Computed properties of Ca2Pt2Zn (Immm)

This crystal was modelled from Ca2Ir2Zn (Immm) by replacing Ir by Pt.

Our DFT code relaxed the cell in PBEsol, with our DFT code's soft PAW datasets, plane waves to 420 eV, Gaussian smearing of 0.1 eV. A copy was also relaxed with the hybrid HSE06 (our DFT code).

Computing times, on virtual CPUs of a shared AMD EPYC server
Method | k-points | One run
PBEsol (our DFT code) | 10×10×10 | 51 s on 1 CPU
r2SCAN (our DFT code) | 10×10×10 | 93 s on 1 CPU
TM (VASP) | 10×10×10 | not given
HISS (our DFT code) | 8×8×8 | 84 s on 6 CPUs
HSE06 (our DFT code) | 8×8×8 | 82 s on 6 CPUs
One run is the wall time to compute the 5-atom cell from scratch, at fixed geometry with those k-points, plus any analysis of its bands, orbitals and charges, which differs between methods.

The plasma energy is the unscreened one, from the bands' slopes on the Fermi surface, which was sampled on a fine grid of its own, and not on the k-mesh. It is not the plasmon's energy, which is shifted by transitions between bands. Among metals that have been measured, Drude fits to optical data mostly come within 10% of such values for simple and noble metals. They are up to about 40% lower for transition metals and their compounds, and lower still for strongly correlated ones. The mean over directions is a root mean square. Spin-orbit coupling can matter with Pt: in tests on metals with 5d elements, it lowered the plasma energy by 5% typically and 17% at most. The resistivity is only the part that phonons cause in a perfect, ordered crystal, by the Boltzmann equation with harmonic phonons and no thermal expansion. In tests, half of 74 compounds measured 1.1 to 2 times r2SCAN's value, or 1.2 to 2.1 times PBEsol's, in part from their defects. A quarter measured more, carbides often several times as much, and a few about a third less than was computed. Spin-orbit coupling is left out, and can matter with Pt: in tests with Ta, W, Re, Ir and Pt, leaving it out put the resistivity 4 to 36% low. The mean over directions is the inverse of the mean conductivity, and is near a polycrystal's value. HSE06 tends to make a metal's bands too wide and its moments too large, so a GGA is often nearer to measurement.

Formation energy (eV/atom): PBEsol gives −0.842, HSE06 gives −0.943
Volume per atom (Å³): PBEsol gives 20.42, HSE06 gives 21.19
Resistivity from phonons at 300 K (mean over directions), in μΩ cm: PBEsol gives 10.6
Drude plasma energy (mean over directions), in eV: PBEsol gives 5.09

It has no band gap in PBEsol. It has none in HISS or HSE06 either.

At 0 K, PBEsol finds no imaginary vibration in a supercell of 320 atoms.

The crystal is orthorhombic (Immm). Its primitive cell in POSCAR format:
Ca2Pt2Zn
1.0
-2.104 2.8152 4.3096
2.104 -2.8152 4.3096
2.104 2.8152 -4.3096
Ca Zn Pt
2 1 2
Direct
0.3021 0.3021 0
0.6979 0.6979 0
0 0.5 0.5
0.2592 0 0.2592
0.7408 0 0.7408